Relaxed structures: CaPbTi2O6

In CaPbTi2O6, every Ca atom was replaced by Mg, Sr or Ba. Each began in the structure of CaPbTi2O6, and the atoms and the lattice relaxed within its symmetry.

CaPbTi2O6 (Pmm2), relaxed in r2SCAN (doubtful: two programs disagree under PBEsol):
{"group": "Pmm2", "cell": {"a": 3.736, "b": 7.581, "c": 4.58}, "sites": [["Ca", "1a", 0, 0, 0.1516], ["O", "1c", 0.5, 0, 0.4755], ["O", "1d", 0.5, 0.5, 0.4929], ["O", "2g", 0, 0.2477, 0.4795], ["O", "2h", 0.5, 0.217, 0.9752], ["Pb", "1b", 0, 0.5, 0.1595], ["Ti", "2h", 0.5, 0.2408, 0.5957]]}

MgPbTi2O6 (Pmm2), relaxed in PBEsol:
{"group": "Pmm2", "cell": {"a": 3.747, "b": 7.514, "c": 4.5}, "sites": [["Mg", "1a", 0, 0, 0.2632], ["O", "1c", 0.5, 0, 0.4511], ["O", "1d", 0.5, 0.5, 0.4859], ["O", "2g", 0, 0.242, 0.4681], ["O", "2h", 0.5, 0.2376, 0.9717], ["Pb", "1b", 0, 0.5, 0.126], ["Ti", "2h", 0.5, 0.2467, 0.5873]]}

BaPbTi2O6 (Pmm2), relaxed in r2SCAN:
{"group": "Pmm2", "cell": {"a": 3.929, "b": 7.846, "c": 4.21}, "sites": [["Ba", "1a", 0, 0, 0.0548], ["O", "1c", 0.5, 0, 0.5273], ["O", "1d", 0.5, 0.5, 0.4932], ["O", "2g", 0, 0.2533, 0.5104], ["O", "2h", 0.5, 0.2508, 0], ["Pb", "1b", 0, 0.5, 0.1294], ["Ti", "2h", 0.5, 0.2518, 0.5775]]}

BaPbTi2O6 (Pmm2), relaxed in PBEsol:
{"group": "Pmm2", "cell": {"a": 3.924, "b": 7.837, "c": 4.092}, "sites": [["Ba", "1a", 0, 0, 0.0501], ["O", "1c", 0.5, 0, 0.5277], ["O", "1d", 0.5, 0.5, 0.4991], ["O", "2g", 0, 0.2524, 0.5142], ["O", "2h", 0.5, 0.2506, 0.0107], ["Pb", "1b", 0, 0.5, 0.1128], ["Ti", "2h", 0.5, 0.2518, 0.5705]]}

SrPbTi2O6 (Pmm2), held on the lattice of CaPbTi2O6, relaxed in r2SCAN:
{"group": "Pmm2", "cell": {"a": 3.736, "b": 7.581, "c": 4.582}, "sites": [["O", "1c", 0.5, 0, 0.4983], ["O", "1d", 0.5, 0.5, 0.4885], ["O", "2g", 0, 0.2509, 0.4881], ["O", "2h", 0.5, 0.2312, 0.9788], ["Pb", "1b", 0, 0.5, 0.1534], ["Sr", "1a", 0, 0, 0.1145], ["Ti", "2h", 0.5, 0.2455, 0.5961]]}

SrPbTi2O6 (Pmm2), held on the lattice of CaPbTi2O6, relaxed in PBEsol:
{"group": "Pmm2", "cell": {"a": 3.741, "b": 7.567, "c": 4.476}, "sites": [["O", "1c", 0.5, 0, 0.4993], ["O", "1d", 0.5, 0.5, 0.489], ["O", "2g", 0, 0.2501, 0.4898], ["O", "2h", 0.5, 0.2332, 0.9862], ["Pb", "1b", 0, 0.5, 0.143], ["Sr", "1a", 0, 0, 0.1113], ["Ti", "2h", 0.5, 0.2462, 0.5929]]}
